Relaxed structures: Sc2RhZn

In Sc2RhZn, every Sc atom was replaced by Ti, Zr or Hf. Each began in the structure of Sc2RhZn, and the atoms and the lattice relaxed within its symmetry.

Sc2RhZn (Fm-3m), relaxed in optPBE-vdW (VASP):
{"group": "Fm-3m", "cell": {"a": 6.58}, "sites": [["Rh", "4a", 0, 0, 0], ["Sc", "8c", 0.25, 0.25, 0.25], ["Zn", "4b", 0, 0, 0.5]]}

Sc2RhZn (Fm-3m), relaxed in HSE06 (our DFT code):
{"group": "Fm-3m", "cell": {"a": 6.551}, "sites": [["Rh", "4a", 0, 0, 0], ["Sc", "8c", 0.25, 0.25, 0.25], ["Zn", "4b", 0, 0, 0.5]]}

Ti2RhZn (Fm-3m), unstable to distortion according to a learned potential, relaxed in PBEsol (our DFT code):
{"group": "Fm-3m", "cell": {"a": 6.181}, "sites": [["Rh", "4a", 0, 0, 0], ["Ti", "8c", 0.25, 0.25, 0.25], ["Zn", "4b", 0, 0, 0.5]]}

Ti2RhZn (Fm-3m), unstable to distortion according to a learned potential, relaxed in optPBE-vdW (VASP):
{"group": "Fm-3m", "cell": {"a": 6.274}, "sites": [["Rh", "4a", 0, 0, 0], ["Ti", "8c", 0.25, 0.25, 0.25], ["Zn", "4b", 0, 0, 0.5]]}

Ti2RhZn (Fm-3m), unstable to distortion according to a learned potential, relaxed in HSE06 (our DFT code):
{"group": "Fm-3m", "cell": {"a": 6.217}, "sites": [["Rh", "4a", 0, 0, 0], ["Ti", "8c", 0.25, 0.25, 0.25], ["Zn", "4b", 0, 0, 0.5]]}

Zr2RhZn (Fm-3m), unstable to distortion according to a learned potential, relaxed in PBEsol (our DFT code):
{"group": "Fm-3m", "cell": {"a": 6.56}, "sites": [["Rh", "4a", 0, 0, 0], ["Zn", "4b", 0, 0, 0.5], ["Zr", "8c", 0.25, 0.25, 0.25]]}

Zr2RhZn (Fm-3m), unstable to distortion according to a learned potential, relaxed in optPBE-vdW (VASP):
{"group": "Fm-3m", "cell": {"a": 6.659}, "sites": [["Rh", "4a", 0, 0, 0], ["Zn", "4b", 0, 0, 0.5], ["Zr", "8c", 0.25, 0.25, 0.25]]}

Zr2RhZn (Fm-3m), unstable to distortion according to a learned potential, relaxed in HSE06 (our DFT code):
{"group": "Fm-3m", "cell": {"a": 6.617}, "sites": [["Rh", "4a", 0, 0, 0], ["Zn", "4b", 0, 0, 0.5], ["Zr", "8c", 0.25, 0.25, 0.25]]}

Hf2RhZn (Fm-3m), unstable to distortion according to a learned potential, relaxed in PBEsol (our DFT code):
{"group": "Fm-3m", "cell": {"a": 6.509}, "sites": [["Hf", "8c", 0.25, 0.25, 0.25], ["Rh", "4a", 0, 0, 0], ["Zn", "4b", 0, 0, 0.5]]}

Hf2RhZn (Fm-3m), unstable to distortion according to a learned potential, relaxed in optPBE-vdW (VASP):
{"group": "Fm-3m", "cell": {"a": 6.596}, "sites": [["Hf", "8c", 0.25, 0.25, 0.25], ["Rh", "4a", 0, 0, 0], ["Zn", "4b", 0, 0, 0.5]]}

Hf2RhZn (Fm-3m), unstable to distortion according to a learned potential, relaxed in HSE06 (our DFT code):
{"group": "Fm-3m", "cell": {"a": 6.577}, "sites": [["Hf", "8c", 0.25, 0.25, 0.25], ["Rh", "4a", 0, 0, 0], ["Zn", "4b", 0, 0, 0.5]]}

Ti2RhZn (Fm-3m), held on the lattice of Sc2RhZn, relaxed in r2SCAN (our DFT code):
{"group": "Fm-3m", "cell": {"a": 6.535}, "sites": [["Rh", "4a", 0, 0, 0], ["Ti", "8c", 0.25, 0.25, 0.25], ["Zn", "4b", 0, 0, 0.5]]}

Ti2RhZn (Fm-3m), held on the lattice of Sc2RhZn, relaxed in PBEsol (our DFT code):
{"group": "Fm-3m", "cell": {"a": 6.482}, "sites": [["Rh", "4a", 0, 0, 0], ["Ti", "8c", 0.25, 0.25, 0.25], ["Zn", "4b", 0, 0, 0.5]]}

Ti2RhZn (Fm-3m), held on the lattice of Sc2RhZn, relaxed in optPBE-vdW (VASP):
{"group": "Fm-3m", "cell": {"a": 6.58}, "sites": [["Rh", "4a", 0, 0, 0], ["Ti", "8c", 0.25, 0.25, 0.25], ["Zn", "4b", 0, 0, 0.5]]}

Ti2RhZn (Fm-3m), held on the lattice of Sc2RhZn, relaxed in HSE06 (our DFT code):
{"group": "Fm-3m", "cell": {"a": 6.551}, "sites": [["Rh", "4a", 0, 0, 0], ["Ti", "8c", 0.25, 0.25, 0.25], ["Zn", "4b", 0, 0, 0.5]]}
